Relaxed structures: LiCuCl2

In LiCuCl2, every Cl atom was replaced by F, Br or I. Each began in the structure of LiCuCl2, and the atoms and the lattice relaxed within its symmetry.

LiCuCl2 (P4/mmm), unstable to distortion according to a learned potential, relaxed in PBE (Quantum ESPRESSO):
{"group": "P4/mmm", "cell": {"a": 3.633, "c": 5.131}, "sites": [["Cl", "1b", 0, 0, 0.5], ["Cl", "1c", 0.5, 0.5, 0], ["Cu", "1d", 0.5, 0.5, 0.5], ["Li", "1a", 0, 0, 0]]}

LiCuBr2 (P4/mmm), held on the lattice of LiCuCl2, relaxed in PBE (Quantum ESPRESSO):
{"group": "P4/mmm", "cell": {"a": 3.64, "c": 5.141}, "sites": [["Br", "1b", 0, 0, 0.5], ["Br", "1c", 0.5, 0.5, 0], ["Cu", "1d", 0.5, 0.5, 0.5], ["Li", "1a", 0, 0, 0]]}
